Relaxed structures: Cs4PbCl6

Biaxial strain was applied to Cs4PbCl6 in the (11-20) plane. Positive strain is tensile. Indices refer to the conventional cell of the ordered crystal (R-3c). The atoms and the rest of the lattice relaxed, so that the only stress is the imposed one.

Cs4PbCl6 (R-3c), -0.8% biaxial strain in the (11-20) plane, relaxed in PBE (GPAW):
{"group": "C2/c", "cell": {"a": 13.534, "b": 13.564, "c": 9.508, "beta": 91.06}, "sites": [["Cl", "8f", 0.0678, 0.1415, 0.4398], ["Cl", "8f", 0.1354, 0.4246, 0.5742], ["Cl", "8f", 0.2445, 0.1834, 0.7917], ["Cs", "4e", 0, 0.2503, 0.75], ["Cs", "4e", 0, 0.3784, 0.25], ["Cs", "8f", 0.1861, 0.0635, 0.122], ["Pb", "4d", 0.25, 0.25, 0.5]]}

Cs4PbCl6 (R-3c), -1.6% biaxial strain in the (11-20) plane, relaxed in PBE (GPAW):
{"group": "C2/c", "cell": {"a": 13.425, "b": 13.668, "c": 9.431, "beta": 91.06}, "sites": [["Cl", "8f", 0.0673, 0.1413, 0.44], ["Cl", "8f", 0.1355, 0.4242, 0.575], ["Cl", "8f", 0.2453, 0.1837, 0.7935], ["Cs", "4e", 0, 0.2508, 0.75], ["Cs", "4e", 0, 0.379, 0.25], ["Cs", "8f", 0.186, 0.063, 0.1219], ["Pb", "4d", 0.25, 0.25, 0.5]]}

Cs4PbCl6 (R-3c), -2.4% biaxial strain in the (11-20) plane, relaxed in PBE (GPAW):
{"group": "C2/c", "cell": {"a": 13.316, "b": 13.775, "c": 9.354, "beta": 91.06}, "sites": [["Cl", "8f", 0.0668, 0.1411, 0.4403], ["Cl", "8f", 0.1357, 0.4237, 0.5757], ["Cl", "8f", 0.2462, 0.1841, 0.7954], ["Cs", "4e", 0, 0.2513, 0.75], ["Cs", "4e", 0, 0.3797, 0.25], ["Cs", "8f", 0.186, 0.0625, 0.1217], ["Pb", "4d", 0.25, 0.25, 0.5]]}

Cs4PbCl6 (R-3c), -2.4% biaxial strain in the (11-20) plane, other dimensions held, relaxed in PBE (GPAW):
{"group": "C2/c", "cell": {"a": 13.316, "b": 13.465, "c": 9.354, "beta": 91.06}, "sites": [["Cl", "8f", 0.0663, 0.1403, 0.4391], ["Cl", "8f", 0.1347, 0.4261, 0.5747], ["Cl", "8f", 0.2453, 0.1833, 0.7952], ["Cs", "4e", 0, 0.2508, 0.75], ["Cs", "4e", 0, 0.378, 0.25], ["Cs", "8f", 0.1864, 0.0627, 0.1227], ["Pb", "4d", 0.25, 0.25, 0.5]]}
